Relaxed structures: GaAlP2

In GaAlP2, one Al atom in 8 was replaced by Si, Zn or In. All runs used one cell of 32 atoms, in which the atoms and the lattice relaxed.

Si substituting for Al in GaAlP2 (I-42d), 1 in 8, spin-polarized, relaxed in PBEsol:
{"group": "I-4", "cell": {"a": 7.744, "c": 21.46}, "sites": [["Al", "2a", 0, 0, 0], ["Al", "2c", 0, 0.5, 0.25], ["Al", "2d", 0, 0.5, 0.75], ["Al", "8g", 0.2463, 0.2493, 0.6243], ["Ga", "4e", 0, 0, 0.2467], ["Ga", "4f", 0, 0.5, 0.501], ["Ga", "8g", 0.2455, 0.7509, 0.6243], ["P", "8g", 0.0002, 0.7529, 0.6887], ["P", "8g", 0.0003, 0.2436, 0.4404], ["P", "8g", 0.0006, 0.2507, 0.9373], ["P", "8g", 0.0008, 0.7461, 0.1851], ["Si", "2b", 0, 0, 0.5]]}

Zn substituting for Al in GaAlP2 (I-42d), 1 in 8, relaxed in PBEsol:
{"group": "I-4", "cell": {"a": 7.685, "c": 21.922}, "sites": [["Al", "2a", 0, 0, 0], ["Al", "2c", 0, 0.5, 0.25], ["Al", "2d", 0, 0.5, 0.75], ["Al", "8g", 0.2487, 0.7493, 0.3755], ["Ga", "4e", 0, 0, 0.2507], ["Ga", "4f", 0, 0.5, 0.0008], ["Ga", "8g", 0.248, 0.2512, 0.3755], ["P", "8g", 0.0003, 0.7516, 0.1879], ["P", "8g", 0.0006, 0.2484, 0.4377], ["P", "8g", 0.0008, 0.75, 0.687], ["P", "8g", 0.0009, 0.251, 0.9377], ["Zn", "2b", 0, 0, 0.5]]}

In substituting for Al in GaAlP2 (I-42d), 1 in 8, relaxed in PBEsol:
{"group": "I-4", "cell": {"a": 7.757, "c": 21.885}, "sites": [["Al", "2a", 0, 0, 0], ["Al", "2c", 0, 0.5, 0.25], ["Al", "2d", 0, 0.5, 0.75], ["Al", "8g", 0.2469, 0.7523, 0.8739], ["Ga", "4e", 0, 0, 0.2522], ["Ga", "4f", 0, 0.5, 0.0003], ["Ga", "8g", 0.2469, 0.2472, 0.874], ["In", "2b", 0, 0, 0.5], ["P", "8g", 0.0003, 0.7535, 0.1892], ["P", "8g", 0.0004, 0.2624, 0.4335], ["P", "8g", 0.0005, 0.2504, 0.9378], ["P", "8g", 0.0008, 0.7488, 0.6868]]}
